Relaxed structures: K4Pt2Te3Se

Biaxial strain was applied to K4Pt2Te3Se in the (100) plane. Positive strain is tensile. Indices refer to the conventional cell of the ordered crystal (Cm). The atoms and the rest of the lattice relaxed, so that the only stress is the imposed one.

K4Pt2Te3Se (Cm), relaxed in r2SCAN (VASP):
{"group": "Cm", "cell": {"a": 8.78, "b": 10.189, "c": 7.858, "beta": 116.87}, "sites": [["K", "4b", 0.4931, 0.2011, 0.4899], ["K", "4b", 0.4997, 0.2082, 0.0036], ["Pt", "2a", 0.0053, 0, 0.7579], ["Pt", "2a", 0.006, 0, 0.2496], ["Se", "2a", 0.2134, 0, 0.1082], ["Te", "2a", 0.2289, 0, 0.6171], ["Te", "2a", 0.2757, 0.5, 0.8878], ["Te", "2a", 0.2851, 0.5, 0.3923]]}

K4Pt2Te3Se (Cm), -0.8% biaxial strain in the (100) plane, relaxed in r2SCAN (VASP):
{"group": "Cm", "cell": {"a": 8.807, "b": 10.107, "c": 7.796, "beta": 116.53}, "sites": [["K", "4b", 0.4932, 0.2009, 0.4899], ["K", "4b", 0.4998, 0.2077, 0.0038], ["Pt", "2a", 0.0053, 0, 0.7579], ["Pt", "2a", 0.006, 0, 0.2496], ["Se", "2a", 0.2133, 0, 0.108], ["Te", "2a", 0.2287, 0, 0.617], ["Te", "2a", 0.2756, 0.5, 0.8878], ["Te", "2a", 0.2851, 0.5, 0.3924]]}

K4Pt2Te3Se (Cm), -0.8% biaxial strain in the (100) plane, relaxed in PBEsol (VASP):
{"group": "Cm", "cell": {"a": 8.668, "b": 10.081, "c": 7.765, "beta": 116.88}, "sites": [["K", "4b", 0.4933, 0.2022, 0.4901], ["K", "4b", 0.4994, 0.2089, 0.0034], ["Pt", "2a", 0.0058, 0, 0.7582], ["Pt", "2a", 0.0065, 0, 0.2497], ["Se", "2a", 0.2146, 0, 0.1087], ["Te", "2a", 0.2308, 0, 0.618], ["Te", "2a", 0.2735, 0.5, 0.8867], ["Te", "2a", 0.2835, 0.5, 0.3915]]}

K4Pt2Te3Se (Cm), +0.8% biaxial strain in the (100) plane, relaxed in r2SCAN (VASP):
{"group": "Cm", "cell": {"a": 8.753, "b": 10.27, "c": 7.922, "beta": 117.2}, "sites": [["K", "4b", 0.4931, 0.2013, 0.4899], ["K", "4b", 0.4996, 0.2085, 0.0034], ["Pt", "2a", 0.0053, 0, 0.7579], ["Pt", "2a", 0.006, 0, 0.2497], ["Se", "2a", 0.2135, 0, 0.1083], ["Te", "2a", 0.229, 0, 0.6173], ["Te", "2a", 0.2757, 0.5, 0.8879], ["Te", "2a", 0.2851, 0.5, 0.3923]]}

K4Pt2Te3Se (Cm), +0.8% biaxial strain in the (100) plane, relaxed in PBEsol (VASP):
{"group": "Cm", "cell": {"a": 8.605, "b": 10.244, "c": 7.89, "beta": 117.57}, "sites": [["K", "4b", 0.4932, 0.2025, 0.4902], ["K", "4b", 0.4991, 0.2096, 0.0031], ["Pt", "2a", 0.0057, 0, 0.7582], ["Pt", "2a", 0.0065, 0, 0.2497], ["Se", "2a", 0.2148, 0, 0.1089], ["Te", "2a", 0.2314, 0, 0.6184], ["Te", "2a", 0.2733, 0.5, 0.8867], ["Te", "2a", 0.2834, 0.5, 0.3914]]}

K4Pt2Te3Se (Cm), +1.6% biaxial strain in the (100) plane, relaxed in r2SCAN (VASP):
{"group": "Cm", "cell": {"a": 8.728, "b": 10.352, "c": 7.985, "beta": 117.54}, "sites": [["K", "4b", 0.493, 0.2014, 0.49], ["K", "4b", 0.4995, 0.2088, 0.0032], ["Pt", "2a", 0.0053, 0, 0.7579], ["Pt", "2a", 0.006, 0, 0.2497], ["Se", "2a", 0.2136, 0, 0.1085], ["Te", "2a", 0.2292, 0, 0.6174], ["Te", "2a", 0.2757, 0.5, 0.8879], ["Te", "2a", 0.2851, 0.5, 0.3923]]}

K4Pt2Te3Se (Cm), +1.6% biaxial strain in the (100) plane, relaxed in PBEsol (VASP):
{"group": "Cm", "cell": {"a": 8.579, "b": 10.325, "c": 7.953, "beta": 117.92}, "sites": [["K", "4b", 0.4932, 0.2025, 0.4903], ["K", "4b", 0.499, 0.2099, 0.0028], ["Pt", "2a", 0.0057, 0, 0.7583], ["Pt", "2a", 0.0065, 0, 0.2498], ["Se", "2a", 0.215, 0, 0.109], ["Te", "2a", 0.2316, 0, 0.6186], ["Te", "2a", 0.2733, 0.5, 0.8867], ["Te", "2a", 0.2834, 0.5, 0.3914]]}

K4Pt2Te3Se (Cm), +1.6% biaxial strain in the (100) plane, other dimensions held, relaxed in r2SCAN (VASP):
{"group": "Cm", "cell": {"a": 8.808, "b": 10.352, "c": 7.985, "beta": 117.25}, "sites": [["K", "4b", 0.0003, 0.2913, 0.0029], ["K", "4b", 0.4929, 0.2011, 0.4903], ["Pt", "2a", 0.0051, 0, 0.7579], ["Pt", "2a", 0.0057, 0, 0.2497], ["Se", "2a", 0.2111, 0, 0.1074], ["Te", "2a", 0.2269, 0, 0.6163], ["Te", "2a", 0.2778, 0.5, 0.889], ["Te", "2a", 0.2869, 0.5, 0.3934]]}

K4Pt2Te3Se (Cm), +1.6% biaxial strain in the (100) plane, other dimensions held, relaxed in PBEsol (VASP):
{"group": "Cm", "cell": {"a": 8.663, "b": 10.325, "c": 7.953, "beta": 117.6}, "sites": [["K", "4b", 0.4931, 0.2023, 0.4906], ["K", "4b", 0.4998, 0.2097, 0.0025], ["Pt", "2a", 0.0055, 0, 0.7583], ["Pt", "2a", 0.0061, 0, 0.2497], ["Se", "2a", 0.2122, 0, 0.1078], ["Te", "2a", 0.229, 0, 0.6172], ["Te", "2a", 0.2757, 0.5, 0.888], ["Te", "2a", 0.2856, 0.5, 0.3928]]}
